Relaxed structures: GeSiC2

Hydrostatic pressure was applied to GeSiC2. The atoms and the lattice relaxed at each pressure.

GeSiC2 (R3m), unstable to distortion according to a learned potential, relaxed in r2SCAN+rVV10 (VASP):
{"group": "R3m", "cell": {"a": 2.909, "c": 39.47}, "sites": [["C", "3a", 0, 0, 0.0265], ["C", "3a", 0, 0, 0.0648], ["C", "3a", 0, 0, 0.4766], ["C", "3a", 0, 0, 0.7972], ["Ge", "3a", 0, 0, 0.2728], ["Ge", "3a", 0, 0, 0.3363], ["Si", "3a", 0, 0, 0.5262], ["Si", "3a", 0, 0, 0.7496]]}

GeSiC2 (R3m), unstable to distortion according to a learned potential, relaxed in rev-vdW-DF2 (VASP):
{"group": "R3m", "cell": {"a": 2.915, "c": 39.322}, "sites": [["C", "3a", 0, 0, 0.0266], ["C", "3a", 0, 0, 0.0647], ["C", "3a", 0, 0, 0.4773], ["C", "3a", 0, 0, 0.798], ["Ge", "3a", 0, 0, 0.2706], ["Ge", "3a", 0, 0, 0.3352], ["Si", "3a", 0, 0, 0.5275], ["Si", "3a", 0, 0, 0.7501]]}

GeSiC2 (R3m), at 1.5 GPa, relaxed in r2SCAN+rVV10 (VASP):
{"group": "R3m", "cell": {"a": 2.896, "c": 39.0}, "sites": [["C", "3a", 0, 0, 0.2021], ["C", "3a", 0, 0, 0.5226], ["C", "3a", 0, 0, 0.9353], ["C", "3a", 0, 0, 0.9738], ["Ge", "3a", 0, 0, 0.6647], ["Ge", "3a", 0, 0, 0.7288], ["Si", "3a", 0, 0, 0.2502], ["Si", "3a", 0, 0, 0.4725]]}

GeSiC2 (R3m), at 1.5 GPa, relaxed in rev-vdW-DF2 (VASP):
{"group": "R3m", "cell": {"a": 2.903, "c": 38.996}, "sites": [["C", "3a", 0, 0, 0.2015], ["C", "3a", 0, 0, 0.5222], ["C", "3a", 0, 0, 0.9354], ["C", "3a", 0, 0, 0.9737], ["Ge", "3a", 0, 0, 0.6654], ["Ge", "3a", 0, 0, 0.7305], ["Si", "3a", 0, 0, 0.2498], ["Si", "3a", 0, 0, 0.4716]]}

GeSiC2 (R3m), at 3 GPa, relaxed in r2SCAN+rVV10 (VASP):
{"group": "R3m", "cell": {"a": 2.886, "c": 38.663}, "sites": [["C", "3a", 0, 0, 0.0259], ["C", "3a", 0, 0, 0.0646], ["C", "3a", 0, 0, 0.4779], ["C", "3a", 0, 0, 0.7984], ["Ge", "3a", 0, 0, 0.2701], ["Ge", "3a", 0, 0, 0.3347], ["Si", "3a", 0, 0, 0.5284], ["Si", "3a", 0, 0, 0.75]]}

GeSiC2 (R3m), at 3 GPa, relaxed in rev-vdW-DF2 (VASP):
{"group": "R3m", "cell": {"a": 2.892, "c": 38.744}, "sites": [["C", "3a", 0, 0, 0.0261], ["C", "3a", 0, 0, 0.0645], ["C", "3a", 0, 0, 0.4782], ["C", "3a", 0, 0, 0.7988], ["Ge", "3a", 0, 0, 0.2688], ["Ge", "3a", 0, 0, 0.3341], ["Si", "3a", 0, 0, 0.529], ["Si", "3a", 0, 0, 0.7504]]}

GeSiC2 (R3m), at 4.5 GPa, relaxed in r2SCAN+rVV10 (VASP):
{"group": "R3m", "cell": {"a": 2.876, "c": 38.422}, "sites": [["C", "3a", 0, 0, 0.0256], ["C", "3a", 0, 0, 0.0645], ["C", "3a", 0, 0, 0.4783], ["C", "3a", 0, 0, 0.7987], ["Ge", "3a", 0, 0, 0.2695], ["Ge", "3a", 0, 0, 0.3343], ["Si", "3a", 0, 0, 0.529], ["Si", "3a", 0, 0, 0.7501]]}

GeSiC2 (R3m), at 4.5 GPa, relaxed in rev-vdW-DF2 (VASP):
{"group": "R3m", "cell": {"a": 2.882, "c": 38.502}, "sites": [["C", "3a", 0, 0, 0.0259], ["C", "3a", 0, 0, 0.0645], ["C", "3a", 0, 0, 0.4785], ["C", "3a", 0, 0, 0.7992], ["Ge", "3a", 0, 0, 0.2681], ["Ge", "3a", 0, 0, 0.3337], ["Si", "3a", 0, 0, 0.5296], ["Si", "3a", 0, 0, 0.7505]]}
